Relaxed structures: MoRuIrO6

One point defect at a time was put into MoRuIrO6: Ru vacancy; H interstitial. The perfect cell has 36 atoms. Its lattice was held, and the atoms relaxed.

A neutral Ru vacancy in MoRuIrO6 (P3m1), 36-atom cell, spin-polarized, relaxed in r2SCAN:
{"group": "P3m1", "cell": {"a": 6.961, "c": 8.306}, "sites": [["Ir", "1b", "1/3", "2/3", 0.9987], ["Ir", "3d", 0.3295, 0.1648, 0.0056], ["Mo", "1c", "2/3", "1/3", 0.6683], ["Mo", "3d", 0.1639, 0.3278, 0.653], ["O", "1a", 0, 0, 0.0787], ["O", "1a", 0, 0, 0.6022], ["O", "1b", "1/3", "2/3", 0.2402], ["O", "1b", "1/3", "2/3", 0.7462], ["O", "1c", "2/3", "1/3", 0.4118], ["O", "1c", "2/3", "1/3", 0.925], ["O", "3d", 0.0012, 0.5006, 0.0796], ["O", "3d", 0.1669, 0.3337, 0.9264], ["O", "3d", 0.1843, 0.3685, 0.4241], ["O", "3d", 0.3309, 0.1654, 0.7517], ["O", "3d", 0.3478, 0.1739, 0.2467], ["O", "3d", 0.5052, 0.0104, 0.5829], ["Ru", "3d", 0.5027, 0.0054, 0.3294]]}

A neutral Ru vacancy in MoRuIrO6 (P3m1), 36-atom cell, spin-polarized, relaxed in PBEsol:
{"group": "P3m1", "cell": {"a": 6.925, "c": 8.267}, "sites": [["Ir", "1b", "1/3", "2/3", 0.9972], ["Ir", "3d", 0.3295, 0.1648, 0.0042], ["Mo", "1c", "2/3", "1/3", 0.6699], ["Mo", "3d", 0.1643, 0.3286, 0.6534], ["O", "1a", 0, 0, 0.0778], ["O", "1a", 0, 0, 0.6053], ["O", "1b", "1/3", "2/3", 0.2392], ["O", "1b", "1/3", "2/3", 0.7454], ["O", "1c", "2/3", "1/3", 0.4131], ["O", "1c", "2/3", "1/3", 0.9234], ["O", "3d", 0.0011, 0.5006, 0.0803], ["O", "3d", 0.1674, 0.3349, 0.9231], ["O", "3d", 0.1871, 0.3743, 0.4266], ["O", "3d", 0.331, 0.1655, 0.7509], ["O", "3d", 0.3491, 0.1746, 0.2473], ["O", "3d", 0.5057, 0.0113, 0.5845], ["Ru", "3d", 0.503, 0.006, 0.3291]]}

A neutral H interstitial in MoRuIrO6 (P3m1), 36-atom cell, spin-polarized, relaxed in r2SCAN:
37
Lattice="6.9614 0 0 -3.4807 6.0287 0 0 0 8.3064" pbc="T T T"
Ir 6.937 0.014 0.004
Ir -1.748 3.045 0.001
Ir -0.031 6.02 0.001
H 2.997 2.289 0.507
O -0.041 2.16 0.631
O 1.59 4.985 0.631
O -1.873 5.101 0.725
O 3.852 1.795 0.81
O 6.881 0.047 2.035
O 1.754 3.006 2.035
O -1.738 3.089 2.077
O -0.064 5.989 2.077
Ru -0.028 2.051 2.725
Ru 1.691 5.027 2.725
Ru -1.794 5.055 2.745
Ru 3.487 2.006 2.796
O 1.704 1.026 3.415
O 5.183 1.027 3.407
O -0.027 4.035 3.402
O 3.444 4.04 3.415
O -0.033 2.028 4.81
O 3.419 2.045 4.841
O -1.784 5.049 4.835
O 1.708 5.043 4.81
Mo 1.705 1.041 5.52
Mo 5.209 1.012 5.512
Mo 3.431 4.031 5.52
Mo -0.071 4.06 5.494
O 3.475 0.067 6.219
O 5.161 2.986 6.219
O 1.626 3.08 6.245
O -3.464 6.019 6.25
O -0.353 4.223 7.532
O 5.312 0.952 7.585
O 1.804 1.104 7.69
O 3.427 3.914 7.69
Ir 1.643 3.071 8.294

A neutral H interstitial in MoRuIrO6 (P3m1), 36-atom cell, spin-polarized, relaxed in PBEsol:
37
Lattice="6.9246 0 0 -3.4623 5.9968 0 0 0 8.267" pbc="T T T"
Ir 6.901 0.013 -0.001
Ir -1.742 3.027 0.002
Ir -0.03 5.992 0.002
H 2.959 2.29 0.509
O -0.045 2.123 0.633
O 1.601 4.974 0.633
O -1.861 5.073 0.727
O 3.839 1.781 0.81
O 6.849 0.044 2.031
O 1.741 2.992 2.024
O -1.727 3.068 2.076
O -0.059 5.959 2.076
Ru -0.027 2.035 2.716
Ru -1.784 5.028 2.738
Ru 1.686 5.002 2.716
Ru 3.472 1.993 2.783
O 1.694 1.022 3.403
O 5.161 1.018 3.396
O -0.027 4.013 3.391
O 3.425 4.019 3.403
O -0.032 2.02 4.79
O 3.402 2.034 4.82
O -1.776 5.023 4.811
O 1.697 5.015 4.79
Mo 1.696 1.035 5.489
Mo 5.179 1.008 5.481
Mo -0.071 4.039 5.466
Mo 3.414 4.01 5.489
O 3.45 0.066 6.183
O 5.13 2.976 6.183
O 1.624 3.06 6.208
O -3.446 5.988 6.21
O 5.286 0.946 7.527
O -0.34 4.194 7.492
O 1.778 1.091 7.651
O 3.407 3.912 7.651
Ir 1.627 3.058 8.248
